Relaxed structures: RuCoCu2

In RuCoCu2, one Co atom in 9 was replaced by Mn or Pt. All runs used one cell of 36 atoms, in which the atoms and the lattice relaxed.

RuCoCu2 (P4/mmm), spin-polarized, relaxed in PBEsol:
{"group": "P4/mmm", "cell": {"a": 2.495, "c": 7.589}, "sites": [["Co", "1c", 0.5, 0.5, 0], ["Cu", "2g", 0, 0, 0.2386], ["Ru", "1d", 0.5, 0.5, 0.5]]}

Mn substituting for Co in RuCoCu2 (P4/mmm), 1 in 9, spin-polarized, relaxed in PBEsol:
{"group": "P4/mmm", "cell": {"a": 7.498, "c": 7.594}, "sites": [["Co", "4j", 0.3313, 0.3313, 0], ["Co", "4l", 0, 0.3364, 0], ["Cu", "2h", 0.5, 0.5, 0.2359], ["Cu", "8r", 0.1677, 0.1677, 0.2404], ["Cu", "8t", 0.1671, 0.5, 0.2393], ["Mn", "1a", 0, 0, 0], ["Ru", "1b", 0, 0, 0.5], ["Ru", "4k", 0.3345, 0.3345, 0.5], ["Ru", "4m", 0, 0.334, 0.5]]}

Mn substituting for Co in RuCoCu2 (P4/mmm), 1 in 9, spin-polarized, relaxed in r2SCAN (doubtful):
{"group": "P4/mmm", "cell": {"a": 7.575, "c": 7.661}, "sites": [["Co", "4j", 0.3318, 0.3318, 0], ["Co", "4l", 0, 0.3377, 0], ["Cu", "2h", 0.5, 0.5, 0.238], ["Cu", "8r", 0.1682, 0.1682, 0.2411], ["Cu", "8t", 0.1673, 0.5, 0.2405], ["Mn", "1a", 0, 0, 0], ["Ru", "1b", 0, 0, 0.5], ["Ru", "4k", 0.3343, 0.3343, 0.5], ["Ru", "4m", 0, 0.3333, 0.5]]}

Pt substituting for Co in RuCoCu2 (P4/mmm), 1 in 9, spin-polarized, relaxed in PBEsol:
{"group": "P4/mmm", "cell": {"a": 7.516, "c": 7.611}, "sites": [["Co", "4j", 0.3338, 0.3338, 0], ["Co", "4l", 0, 0.3459, 0], ["Cu", "2h", 0.5, 0.5, 0.238], ["Cu", "8r", 0.1695, 0.1695, 0.2417], ["Cu", "8t", 0.1682, 0.5, 0.2407], ["Pt", "1a", 0, 0, 0], ["Ru", "1b", 0, 0, 0.5], ["Ru", "4k", 0.3345, 0.3345, 0.5], ["Ru", "4m", 0, 0.3345, 0.5]]}

Pt substituting for Co in RuCoCu2 (P4/mmm), 1 in 9, spin-polarized, relaxed in r2SCAN (doubtful):
{"group": "P4/mmm", "cell": {"a": 7.607, "c": 7.648}, "sites": [["Co", "4j", 0.3342, 0.3342, 0], ["Co", "4l", 0, 0.3417, 0], ["Cu", "2h", 0.5, 0.5, 0.2397], ["Cu", "8r", 0.1693, 0.1693, 0.242], ["Cu", "8t", 0.1673, 0.5, 0.2408], ["Pt", "1a", 0, 0, 0], ["Ru", "1b", 0, 0, 0.5], ["Ru", "4k", 0.3334, 0.3334, 0.5], ["Ru", "4m", 0, 0.3334, 0.5]]}
